Relaxed structures: CsPbAs

In CsPbAs, one Cs atom in 12 was replaced by K, Rb or Ba. All runs used one cell of 36 atoms, in which the atoms and the lattice relaxed.

CsPbAs (Cm), relaxed in r2SCAN:
{"group": "Cm", "cell": {"a": 7.594, "b": 4.393, "c": 7.309, "beta": 110.26}, "sites": [["As", "2a", 0.2835, 0.5, 0.3507], ["Cs", "2a", 0.4992, 0.5, 0.9967], ["Pb", "2a", 0.0137, 0.5, 0.5418]]}

CsPbAs (Cm), relaxed in PBEsol:
{"group": "Cm", "cell": {"a": 7.528, "b": 4.358, "c": 7.148, "beta": 110.55}, "sites": [["As", "2a", 0.2824, 0.5, 0.3477], ["Cs", "2a", 0.4996, 0.5, 0.9976], ["Pb", "2a", 0.0144, 0.5, 0.5439]]}

K substituting for Cs in CsPbAs (Cm), 1 in 12, relaxed in r2SCAN:
36
Lattice="6.5774 -6.3151 6.8278 -6.5774 -6.3151 6.8278 6.5774 -8.8426 -6.8293" pbc="T T T"
K 6.577 -8.832 -6.658
As 4.413 -7.6 -4.492
Pb 4.405 -10.105 -3.143
Cs 2.209 -11.362 -0.045
Cs 6.577 -11.344 -0.008
Cs 4.364 -7.59 -0.032
Cs 2.212 -3.79 -0.039
As 2.164 -13.915 2.336
As 0 -2.489 2.322
As 6.577 -13.896 2.37
As 0 -10.109 2.368
As 4.39 -10.095 2.426
As 8.764 -10.095 2.426
As -2.205 -6.305 2.425
As 2.205 -6.305 2.425
Pb 2.173 -16.42 3.685
Pb 6.577 -16.407 3.716
Pb 4.364 -12.656 3.671
Pb 8.79 -12.656 3.671
Pb 0 -12.641 3.679
Pb -2.174 -8.849 3.707
Pb 2.174 -8.849 3.707
Pb 6.577 -8.788 3.732
Pb 4.44 -5.086 3.73
Pb 0 -5.001 3.685
Cs 4.368 -17.677 6.783
Cs 2.213 -13.905 6.796
Cs 6.577 -13.86 6.817
Cs 0 -10.09 6.803
Cs 4.366 -10.105 6.788
Cs -2.194 -6.335 6.786
Cs 2.194 -6.335 6.786
As 0 -12.639 9.16
As -2.187 -8.858 9.256
As 2.187 -8.858 9.256
Pb 2.137 -11.402 10.558

K substituting for Cs in CsPbAs (Cm), 1 in 12, relaxed in PBEsol:
36
Lattice="6.5248 -6.261 6.6693 -6.5248 -6.261 6.6693 6.5248 -8.7666 -6.6705" pbc="T T T"
K 6.525 -8.758 -6.549
As 4.38 -7.536 -4.401
Pb 4.365 -10.019 -3.049
Cs 2.187 -11.267 -0.03
Cs 6.525 -11.249 -0.005
Cs 4.331 -7.523 -0.025
Cs 2.19 -3.754 -0.028
As 2.144 -13.797 2.268
As 6.525 -13.777 2.299
As 0 -10.021 2.3
As 4.355 -10.011 2.346
As 8.695 -10.011 2.346
As -2.185 -6.251 2.345
As 2.185 -6.251 2.345
As 0 -2.466 2.258
Pb 2.16 -16.28 3.62
Pb 6.525 -16.268 3.643
Pb 0 -12.532 3.615
Pb 4.327 -12.548 3.6
Pb 8.723 -12.548 3.6
Pb -2.16 -8.771 3.635
Pb 2.16 -8.771 3.635
Pb 0 -4.961 3.613
Pb 6.525 -8.719 3.655
Pb 4.399 -5.041 3.654
Cs 4.338 -17.527 6.639
Cs 2.194 -13.784 6.644
Cs 4.335 -10.015 6.641
Cs -2.178 -6.277 6.641
Cs 2.178 -6.277 6.641
Cs 6.525 -13.745 6.662
Cs 0 -10.002 6.65
As 0 -12.53 8.929
As -2.17 -8.781 9.019
As 2.17 -8.781 9.019
Pb 2.126 -11.302 10.323

Rb substituting for Cs in CsPbAs (Cm), 1 in 12, relaxed in r2SCAN:
36
Lattice="6.5828 -6.321 6.8371 -6.5828 -6.321 6.8371 6.5828 -8.8496 -6.8373" pbc="T T T"
As 4.408 -7.599 -4.479
Pb 4.404 -10.111 -3.142
Rb 0 -15.163 0.032
Cs 2.207 -11.368 -0.034
Cs 6.583 -11.363 -0.01
Cs 4.379 -7.592 -0.024
Cs 2.209 -3.795 -0.031
As 0 -2.504 2.349
As 2.175 -13.92 2.358
As 6.583 -13.908 2.388
As 0 -10.116 2.384
As 4.392 -10.109 2.422
As 8.774 -10.109 2.422
As -2.201 -6.315 2.418
As 2.201 -6.315 2.418
Pb 2.179 -16.432 3.695
Pb 6.583 -16.428 3.718
Pb 0 -12.651 3.691
Pb 4.372 -12.661 3.689
Pb 8.794 -12.661 3.689
Pb -2.182 -8.854 3.713
Pb 2.182 -8.854 3.713
Pb 6.583 -8.822 3.729
Pb 4.417 -5.076 3.726
Pb 0 -5.022 3.695
Cs 4.376 -17.689 6.803
Cs 2.203 -13.913 6.813
Cs 6.583 -13.885 6.821
Cs 0 -10.108 6.817
Cs 4.374 -10.116 6.806
Cs -2.191 -6.333 6.805
Cs 2.191 -6.333 6.805
As 0 -12.647 9.206
As -2.192 -8.859 9.258
As 2.192 -8.859 9.258
Pb 2.166 -11.397 10.563

Rb substituting for Cs in CsPbAs (Cm), 1 in 12, relaxed in PBEsol:
36
Lattice="6.5306 -6.2665 6.6784 -6.5306 -6.2665 6.6784 6.5306 -8.7739 -6.679" pbc="T T T"
As 4.373 -7.535 -4.387
Pb 4.364 -10.027 -3.049
Rb 0 -15.033 0.02
Cs 2.185 -11.274 -0.022
Cs 6.531 -11.267 -0.008
Cs 4.345 -7.525 -0.019
Cs 2.187 -3.759 -0.022
As 2.157 -13.801 2.291
As 6.531 -13.788 2.314
As 0 -10.029 2.313
As 4.357 -10.023 2.34
As 8.705 -10.023 2.34
As -2.182 -6.262 2.338
As 2.182 -6.262 2.338
As 0 -2.482 2.284
Pb 2.167 -16.294 3.629
Pb 6.531 -16.289 3.643
Pb 4.337 -12.551 3.617
Pb 8.724 -12.551 3.617
Pb 0 -12.541 3.626
Pb -2.168 -8.777 3.639
Pb 2.168 -8.777 3.639
Pb 0 -4.983 3.623
Pb 4.379 -5.03 3.649
Pb 6.531 -8.75 3.65
Cs 4.345 -17.54 6.656
Cs 2.186 -13.791 6.659
Cs 6.531 -13.769 6.667
Cs 0 -10.018 6.663
Cs 4.344 -10.026 6.657
Cs -2.176 -6.274 6.657
Cs 2.176 -6.274 6.657
As 0 -12.538 8.971
As -2.175 -8.782 9.019
As 2.175 -8.782 9.019
Pb 2.152 -11.297 10.327

Ba substituting for Cs in CsPbAs (Cm), 1 in 12, relaxed in r2SCAN:
36
Lattice="6.6822 -6.3266 6.77 -6.6822 -6.3266 6.77 6.6822 -8.8545 -6.7673" pbc="T T T"
Ba 6.682 -8.839 -6.495
Pb 4.503 -10.099 -3.194
Cs 2.31 -11.271 -0.085
Cs 2.312 -3.863 -0.054
Cs 6.682 -11.322 0.028
Cs 4.458 -7.584 0.03
Cs 0 -7.513 0.023
As 2.198 -13.923 2.206
As 11.166 -13.923 2.206
As 0 -2.497 2.199
As 6.682 -13.909 2.337
As 0 -10.141 2.304
As 4.469 -10.106 2.469
As 8.896 -10.106 2.469
As -2.248 -6.326 2.468
As 2.248 -6.326 2.468
Pb 2.179 -16.425 3.576
Pb 0 -12.692 3.567
Pb 4.433 -12.713 3.609
Pb 8.932 -12.713 3.609
Pb 0 -5.001 3.637
Pb 6.682 -16.421 3.691
Pb -2.176 -8.913 3.689
Pb 2.176 -8.913 3.689
Pb 6.682 -8.815 3.773
Pb 4.512 -5.088 3.751
Cs 4.372 -17.597 6.685
Cs 4.371 -10.189 6.716
Cs -2.162 -6.37 6.696
Cs 2.162 -6.37 6.696
Cs 2.224 -13.911 6.8
Cs 0 -10.141 6.789
As 0 -12.658 9.173
As -2.219 -8.873 9.196
As 2.219 -8.873 9.196
Pb 2.171 -11.414 10.521

Ba substituting for Cs in CsPbAs (Cm), 1 in 12, relaxed in PBEsol:
36
Lattice="6.6061 -6.2753 6.6171 -6.6061 -6.2753 6.6171 6.6061 -8.782 -6.614" pbc="T T T"
Ba 6.606 -8.769 -6.385
Pb 4.456 -10.008 -3.107
Cs 2.278 -11.183 -0.075
Cs 6.606 -11.233 0.03
Cs 0 -7.458 0.029
Cs 4.408 -7.527 0.036
Cs 2.282 -3.826 -0.044
As 2.176 -13.807 2.132
As 11.036 -13.807 2.132
As 0 -2.478 2.132
As 0 -10.058 2.238
As 6.606 -13.796 2.263
As 4.418 -10.024 2.396
As 8.794 -10.024 2.396
As -2.223 -6.274 2.388
As 2.223 -6.274 2.388
Pb 2.15 -16.283 3.51
Pb 0 -12.594 3.501
Pb 4.378 -12.611 3.546
Pb 8.834 -12.611 3.546
Pb 6.606 -16.282 3.624
Pb -2.151 -8.833 3.622
Pb 2.151 -8.833 3.622
Pb 0 -4.958 3.571
Pb 6.606 -8.74 3.705
Pb 4.458 -5.048 3.684
Cs 4.328 -17.459 6.542
Cs 0 -10.06 6.641
Cs 4.324 -10.101 6.573
Cs -2.141 -6.324 6.556
Cs 2.141 -6.324 6.556
Cs 2.198 -13.802 6.653
As 0 -12.556 8.944
As -2.194 -8.802 8.975
As 2.194 -8.802 8.975
Pb 2.148 -11.323 10.301
